Relaxed structures: Mn4GaAl

Biaxial strain was applied to Mn4GaAl in the (001) plane. Positive strain is tensile. Indices refer to the conventional cell of the ordered crystal (Cmmm). On the tetragonal axes of the simpler crystal in which Al and Ga aren't told apart, (001) is of the type {110}. The atoms and the rest of the lattice relaxed, so that the only stress is the imposed one.

Mn4GaAl (Cmmm), relaxed in r2SCAN+rVV10:
{"group": "Cmmm", "cell": {"a": 3.918, "b": 8.791, "c": 3.919}, "sites": [["Al", "2c", 0, 0.5, 0.5], ["Ga", "2a", 0, 0, 0], ["Mn", "4i", 0, 0.3228, 0], ["Mn", "4j", 0, 0.1776, 0.5]]}

Mn4GaAl (Cmmm), relaxed in HSE06:
{"group": "Cmmm", "cell": {"a": 3.954, "b": 8.619, "c": 3.964}, "sites": [["Al", "2c", 0, 0.5, 0.5], ["Ga", "2a", 0, 0, 0], ["Mn", "4i", 0, 0.3197, 0], ["Mn", "4j", 0, 0.1815, 0.5]]}

Mn4GaAl (Cmmm), -1.2% biaxial strain in the (001) plane, relaxed in r2SCAN:
{"group": "Cmmm", "cell": {"a": 3.881, "b": 8.707, "c": 3.959}, "sites": [["Al", "2c", 0, 0.5, 0.5], ["Ga", "2a", 0, 0, 0], ["Mn", "4i", 0, 0.3229, 0], ["Mn", "4j", 0, 0.1773, 0.5]]}

Mn4GaAl (Cmmm), -1.2% biaxial strain in the (001) plane, relaxed in PBEsol:
{"group": "Cmmm", "cell": {"a": 3.849, "b": 8.78, "c": 3.927}, "sites": [["Al", "2c", 0, 0.5, 0.5], ["Ga", "2a", 0, 0, 0], ["Mn", "4i", 0, 0.3236, 0], ["Mn", "4j", 0, 0.1767, 0.5]]}

Mn4GaAl (Cmmm), -1.2% biaxial strain in the (001) plane, relaxed in r2SCAN+rVV10:
{"group": "Cmmm", "cell": {"a": 3.871, "b": 8.684, "c": 3.949}, "sites": [["Al", "2c", 0, 0.5, 0.5], ["Ga", "2a", 0, 0, 0], ["Mn", "4i", 0, 0.3231, 0], ["Mn", "4j", 0, 0.1771, 0.5]]}

Mn4GaAl (Cmmm), -1.2% biaxial strain in the (001) plane, relaxed in HSE06:
{"group": "Cmmm", "cell": {"a": 3.907, "b": 8.519, "c": 3.995}, "sites": [["Al", "2c", 0, 0.5, 0.5], ["Ga", "2a", 0, 0, 0], ["Mn", "4i", 0, 0.3199, 0], ["Mn", "4j", 0, 0.181, 0.5]]}

Mn4GaAl (Cmmm), -2.4% biaxial strain in the (001) plane, relaxed in r2SCAN:
{"group": "Cmmm", "cell": {"a": 3.834, "b": 8.601, "c": 3.989}, "sites": [["Al", "2c", 0, 0.5, 0.5], ["Ga", "2a", 0, 0, 0], ["Mn", "4i", 0, 0.3231, 0], ["Mn", "4j", 0, 0.1769, 0.5]]}

Mn4GaAl (Cmmm), -2.4% biaxial strain in the (001) plane, relaxed in PBEsol:
{"group": "Cmmm", "cell": {"a": 3.802, "b": 8.674, "c": 3.958}, "sites": [["Al", "2c", 0, 0.5, 0.5], ["Ga", "2a", 0, 0, 0], ["Mn", "4i", 0, 0.3238, 0], ["Mn", "4j", 0, 0.1762, 0.5]]}

Mn4GaAl (Cmmm), -2.4% biaxial strain in the (001) plane, relaxed in r2SCAN+rVV10:
{"group": "Cmmm", "cell": {"a": 3.824, "b": 8.579, "c": 3.979}, "sites": [["Al", "2c", 0, 0.5, 0.5], ["Ga", "2a", 0, 0, 0], ["Mn", "4i", 0, 0.3233, 0], ["Mn", "4j", 0, 0.1768, 0.5]]}

Mn4GaAl (Cmmm), -2.4% biaxial strain in the (001) plane, relaxed in HSE06:
{"group": "Cmmm", "cell": {"a": 3.859, "b": 8.415, "c": 4.026}, "sites": [["Al", "2c", 0, 0.5, 0.5], ["Ga", "2a", 0, 0, 0], ["Mn", "4i", 0, 0.32, 0], ["Mn", "4j", 0, 0.1805, 0.5]]}

Mn4GaAl (Cmmm), -3.6% biaxial strain in the (001) plane, relaxed in r2SCAN:
{"group": "Cmmm", "cell": {"a": 3.786, "b": 8.496, "c": 4.02}, "sites": [["Al", "2c", 0, 0.5, 0.5], ["Ga", "2a", 0, 0, 0], ["Mn", "4i", 0, 0.3233, 0], ["Mn", "4j", 0, 0.1766, 0.5]]}

Mn4GaAl (Cmmm), -3.6% biaxial strain in the (001) plane, relaxed in PBEsol:
{"group": "Cmmm", "cell": {"a": 3.756, "b": 8.567, "c": 3.989}, "sites": [["Al", "2c", 0, 0.5, 0.5], ["Ga", "2a", 0, 0, 0], ["Mn", "4i", 0, 0.324, 0], ["Mn", "4j", 0, 0.1759, 0.5]]}

Mn4GaAl (Cmmm), -3.6% biaxial strain in the (001) plane, relaxed in r2SCAN+rVV10:
{"group": "Cmmm", "cell": {"a": 3.777, "b": 8.474, "c": 4.01}, "sites": [["Al", "2c", 0, 0.5, 0.5], ["Ga", "2a", 0, 0, 0], ["Mn", "4i", 0, 0.3235, 0], ["Mn", "4j", 0, 0.1764, 0.5]]}

Mn4GaAl (Cmmm), -3.6% biaxial strain in the (001) plane, relaxed in HSE06:
{"group": "Cmmm", "cell": {"a": 3.812, "b": 8.312, "c": 4.059}, "sites": [["Al", "2c", 0, 0.5, 0.5], ["Ga", "2a", 0, 0, 0], ["Mn", "4i", 0, 0.3202, 0], ["Mn", "4j", 0, 0.1801, 0.5]]}

Mn4GaAl (Cmmm), -3.6% biaxial strain in the (001) plane, other dimensions held, relaxed in r2SCAN:
{"group": "Cmmm", "cell": {"a": 3.786, "b": 8.496, "c": 3.928}, "sites": [["Al", "2c", 0, 0.5, 0.5], ["Ga", "2a", 0, 0, 0], ["Mn", "4i", 0, 0.3239, 0], ["Mn", "4j", 0, 0.1762, 0.5]]}

Mn4GaAl (Cmmm), -3.6% biaxial strain in the (001) plane, other dimensions held, relaxed in PBEsol:
{"group": "Cmmm", "cell": {"a": 3.756, "b": 8.567, "c": 3.896}, "sites": [["Al", "2c", 0, 0.5, 0.5], ["Ga", "2a", 0, 0, 0], ["Mn", "4i", 0, 0.3244, 0], ["Mn", "4j", 0, 0.1756, 0.5]]}

Mn4GaAl (Cmmm), -3.6% biaxial strain in the (001) plane, other dimensions held, relaxed in r2SCAN+rVV10:
{"group": "Cmmm", "cell": {"a": 3.777, "b": 8.474, "c": 3.919}, "sites": [["Al", "2c", 0, 0.5, 0.5], ["Ga", "2a", 0, 0, 0], ["Mn", "4i", 0, 0.324, 0], ["Mn", "4j", 0, 0.176, 0.5]]}

Mn4GaAl (Cmmm), -3.6% biaxial strain in the (001) plane, other dimensions held, relaxed in HSE06:
{"group": "Cmmm", "cell": {"a": 3.812, "b": 8.312, "c": 3.965}, "sites": [["Al", "2c", 0, 0.5, 0.5], ["Ga", "2a", 0, 0, 0], ["Mn", "4i", 0, 0.3211, 0], ["Mn", "4j", 0, 0.1793, 0.5]]}
